Trigonal Pb3Mg3S2Se4 from first principles

Pb3Mg3S2Se4 was modelled from Pb3Sn3S2Se4 (P-3m1; itself made from PbSe by substitution) by replacing Sn by Ge, then replacing Ge by Mg.

Structure relaxed by r2SCAN in the program VASP. Also run on that structure: the hybrid HSE06 (VASP). Relaxed separately: PBEsol (VASP) and the machine-learned potential SevenNet-l3i5.

Computing times, on virtual CPUs of a shared Intel Xeon server
Method | k-points | One run
r2SCAN (VASP) | 7×7×1 | not given
r2SCAN (GPAW) | 7×7×1 | 5.3 min on 4 CPUs
PBEsol (VASP) | 7×7×1 | not given
revTPSS (VASP) | 7×7×1 | not given
HSE12s (VASP) | 4×4×1 | not given
HSE06 (VASP) | 4×4×1 | not given
SevenNet-l3i5 | n/a | under 1 s on 1 CPU
One run is the wall time to compute the 12-atom cell from scratch, at fixed geometry with those k-points, plus any analysis of its bands, orbitals and charges, which differs between methods.

Spin-orbit coupling is left out of the properties listed below, though the crystal holds Pb. The formation energy's elemental references include the S8 molecule.

The crystal is trigonal (P-3m1). Its primitive cell in extended XYZ format, in Å:
12
Lattice="4.0479 0 0 -2.0239 3.5056 0 0 0 20.2596" pbc="T T T"
S 0 2.337 18.46
S 2.024 1.169 1.8
Se 0 0 14.689
Se 2.024 1.169 11.668
Se 0 2.337 8.591
Se 0 0 5.571
Mg 0 2.337 13.215
Mg 0 0 10.13
Mg 2.024 1.169 7.044
Pb 0 0 0
Pb 2.024 1.169 16.666
Pb 0 2.337 3.594

Mg has 6 Se at 2.76 to 2.80 Å.

At 0 K, SevenNet-l3i5 finds no imaginary vibration in a supercell of 48 atoms.

Property | r2SCAN | HSE06 | PBEsol | SevenNet-l3i5
Band gap (eV) | 0.76 | 0.95 | 0.42 | n/a
Formation energy (eV/atom) | −1.033 | n/a | −0.879 | −0.851
Volume per atom (Å³) | 23.96 | n/a | 23.41 | 24.44
Bulk modulus (GPa) | n/a | n/a | n/a | 56
Harmonic-mean electron mass (m_e) | 0.465 | n/a | 0.372 | n/a
Harmonic-mean hole mass (m_e) | 0.24 | n/a | 0.20 | n/a

In r2SCAN the gap is indirect; the valence edge is mainly Se p, S p and Pb s; the conduction edge is mainly Pb p and Se p. HLE16 in the program VASP disagrees on the band gap, giving 1.52 eV.